Relaxed structures: Ca2Zn3Ga4Sn

One point defect at a time was put into Ca2Zn3Ga4Sn: Zn vacancy (8-fold site); Ga vacancy (site 2 of 3). The perfect cell has 30 atoms. Its lattice was held, and the atoms relaxed.

Ca2Zn3Ga4Sn (P-4m2), relaxed in r2SCAN+SOC:
{"group": "P-4m2", "cell": {"a": 4.226, "c": 11.175}, "sites": [["Ca", "2g", 0, 0.5, 0.2652], ["Ga", "1c", 0.5, 0.5, 0.5], ["Ga", "1d", 0, 0, 0.5], ["Ga", "2g", 0, 0.5, 0.8484], ["Sn", "1b", 0.5, 0.5, 0], ["Zn", "1a", 0, 0, 0], ["Zn", "2g", 0, 0.5, 0.631]]}

A neutral Zn vacancy (8-fold site) in Ca2Zn3Ga4Sn (P-4m2), 30-atom cell, relaxed in r2SCAN:
{"group": "C222", "cell": {"a": 5.978, "b": 17.933, "c": 11.177}, "sites": [["Ca", "4k", 0.25, 0.25, 0.2633], ["Ca", "8l", 0.2476, 0.084, 0.7355], ["Ga", "2c", 0, 0.5, 0.5], ["Ga", "2d", 0, 0, 0.5], ["Ga", "4h", 0, 0.1669, 0.5], ["Ga", "4h", 0, 0.3328, 0.5], ["Ga", "4k", 0.25, 0.25, 0.8519], ["Ga", "8l", 0.2321, 0.413, 0.1497], ["Sn", "2b", 0, 0.5, 0], ["Sn", "4g", 0, 0.1604, 0], ["Zn", "4g", 0, 0.3296, 0], ["Zn", "4k", 0.25, 0.25, 0.6326], ["Zn", "8l", 0.25, 0.0829, 0.3674]]}

A neutral Zn vacancy (8-fold site) in Ca2Zn3Ga4Sn (P-4m2), 30-atom cell, relaxed in PBEsol:
{"group": "C222", "cell": {"a": 5.936, "b": 17.808, "c": 11.135}, "sites": [["Ca", "4k", 0.25, 0.25, 0.2623], ["Ca", "8l", 0.248, 0.0841, 0.735], ["Ga", "2c", 0, 0.5, 0.5], ["Ga", "2d", 0, 0, 0.5], ["Ga", "4h", 0, 0.1671, 0.5], ["Ga", "4h", 0, 0.3327, 0.5], ["Ga", "4k", 0.25, 0.25, 0.8515], ["Ga", "8l", 0.234, 0.4139, 0.1507], ["Sn", "2b", 0, 0.5, 0], ["Sn", "4g", 0, 0.16, 0], ["Zn", "4g", 0, 0.3298, 0], ["Zn", "4k", 0.25, 0.25, 0.6329], ["Zn", "8l", 0.2498, 0.083, 0.3677]]}

A neutral Zn vacancy (8-fold site) in Ca2Zn3Ga4Sn (P-4m2), 30-atom cell, relaxed in r2SCAN+SOC:
{"group": "C222", "cell": {"a": 5.976, "b": 17.929, "c": 11.175}, "sites": [["Ca", "4k", 0.25, 0.25, 0.2634], ["Ca", "8l", 0.2475, 0.084, 0.7355], ["Ga", "2c", 0, 0.5, 0.5], ["Ga", "2d", 0, 0, 0.5], ["Ga", "4h", 0, 0.1668, 0.5], ["Ga", "4h", 0, 0.3328, 0.5], ["Ga", "4k", 0.25, 0.25, 0.8519], ["Ga", "8l", 0.2316, 0.4129, 0.1496], ["Sn", "2b", 0, 0.5, 0], ["Sn", "4g", 0, 0.1604, 0], ["Zn", "4g", 0, 0.3296, 0], ["Zn", "4k", 0.25, 0.25, 0.6326], ["Zn", "8l", 0.2499, 0.0829, 0.3673]]}

A neutral Ga vacancy (site 2 of 3) in Ca2Zn3Ga4Sn (P-4m2), 30-atom cell, relaxed in r2SCAN:
{"group": "C222", "cell": {"a": 5.978, "b": 17.933, "c": 11.177}, "sites": [["Ca", "4k", 0.25, 0.25, 0.2643], ["Ca", "8l", 0.243, 0.4158, 0.7283], ["Ga", "2c", 0, 0.5, 0.5], ["Ga", "4h", 0, 0.1675, 0.5], ["Ga", "4h", 0, 0.3279, 0.5], ["Ga", "4k", 0.25, 0.25, 0.851], ["Ga", "8l", 0.2447, 0.0814, 0.1576], ["Sn", "2b", 0, 0.5, 0], ["Sn", "4g", 0, 0.1646, 0], ["Zn", "2a", 0, 0, 0], ["Zn", "4g", 0, 0.3338, 0], ["Zn", "4k", 0.25, 0.25, 0.6334], ["Zn", "8l", 0.2483, 0.0832, 0.38]]}

A neutral Ga vacancy (site 2 of 3) in Ca2Zn3Ga4Sn (P-4m2), 30-atom cell, relaxed in PBEsol:
{"group": "C222", "cell": {"a": 5.936, "b": 17.808, "c": 11.135}, "sites": [["Ca", "4k", 0.25, 0.25, 0.2645], ["Ca", "8l", 0.2405, 0.4153, 0.7307], ["Ga", "2c", 0, 0.5, 0.5], ["Ga", "4h", 0, 0.168, 0.5], ["Ga", "4h", 0, 0.3296, 0.5], ["Ga", "4k", 0.25, 0.25, 0.8502], ["Ga", "8l", 0.2438, 0.0813, 0.1593], ["Sn", "2b", 0, 0.5, 0], ["Sn", "4g", 0, 0.1644, 0], ["Zn", "2a", 0, 0, 0], ["Zn", "4g", 0, 0.334, 0], ["Zn", "4k", 0.25, 0.25, 0.633], ["Zn", "8l", 0.2408, 0.0809, 0.3812]]}

A neutral Ga vacancy (site 2 of 3) in Ca2Zn3Ga4Sn (P-4m2), 30-atom cell, relaxed in r2SCAN+SOC:
{"group": "C222", "cell": {"a": 5.976, "b": 17.929, "c": 11.175}, "sites": [["Ca", "4k", 0.25, 0.25, 0.2643], ["Ca", "8l", 0.243, 0.4158, 0.7283], ["Ga", "2c", 0, 0.5, 0.5], ["Ga", "4h", 0, 0.1675, 0.5], ["Ga", "4h", 0, 0.3279, 0.5], ["Ga", "4k", 0.25, 0.25, 0.851], ["Ga", "8l", 0.2447, 0.0814, 0.1576], ["Sn", "2b", 0, 0.5, 0], ["Sn", "4g", 0, 0.1646, 0], ["Zn", "2a", 0, 0, 0], ["Zn", "4g", 0, 0.3338, 0], ["Zn", "4k", 0.25, 0.25, 0.6335], ["Zn", "8l", 0.2484, 0.0833, 0.38]]}
